Computed properties of Sc2HfMn (P4/mmm)

This crystal was modelled from Sc2HfCu (P4/mmm) by replacing Cu by Mn.

Method
The geometry is from PBEsol (our DFT code, 420 eV cutoff) under symmetry constraints. Single-point runs followed with r2SCAN+SOC (VASP). Values from the hybrid HSE06 (our DFT code) follow a separate relaxation.

Computing times, on virtual CPUs of a shared AMD EPYC server
Method | k-points | One run
PBEsol (our DFT code) | 12×12×5 | 49 s on 1 CPU
r2SCAN+SOC (VASP) | 12×12×5 | not given
r2SCAN (VASP) | 12×12×5 | not given
HSE06 (our DFT code) | 10×10×4 | 40 s on 8 CPUs
One run is the wall time to compute the 4-atom cell from scratch, at fixed geometry with those k-points, plus any analysis of its bands, orbitals and charges, which differs between methods.

A machine-learned potential finds that this structure, once disturbed, distorts and gains at least 8 meV per atom. The formation energy's elemental references include antiferromagnetic fcc Mn. HSE06 tends to make a metal's bands too wide and its moments too large, so a GGA is often nearer to measurement. Bulk Sc2HfMn was computed with parallel spins. At its relaxed geometry under PBEsol, the lower of two antiparallel starts ends within 15 meV per magnetic atom, so the true order is left open.

Structure
The crystal is tetragonal (P4/mmm). Its primitive cell in fractional coordinates:
a, b, c = 3.143, 3.143, 7.666 Å; α, β, γ = 90°, 90°, 90°
Sc 0 0 0.2968
Sc 0 0 0.7032
Mn 0.5 0.5 0.5
Hf 0.5 0.5 0

Stability
At 0 K, PBEsol finds no imaginary vibration at the zone centre, though the machine-learned potential MACE-MPA-0 finds it unstable, with imaginary vibration in a supercell of 64 atoms (down to 64i cm⁻¹). In PBEsol it is unstable against its elements.

Properties
Formation energy (eV/atom): PBEsol gives 0.138
Spin moment per atom (μB): PBEsol gives 0.42, HSE06 gives 1.11, r2SCAN+SOC gives 0.72
Volume per atom (Å³): PBEsol gives 18.94
Bulk modulus (GPa): PBEsol gives 79

It has no band gap in PBEsol, and the states at the Fermi level are mainly Mn d, Hf d and Sc d. It has none in HSE06 either. The machine-learned potential MACE-MPA-0 disagrees on the bulk modulus, giving 49 GPa. OFR2 in the program VASP has no result, as it failed a test of convergence.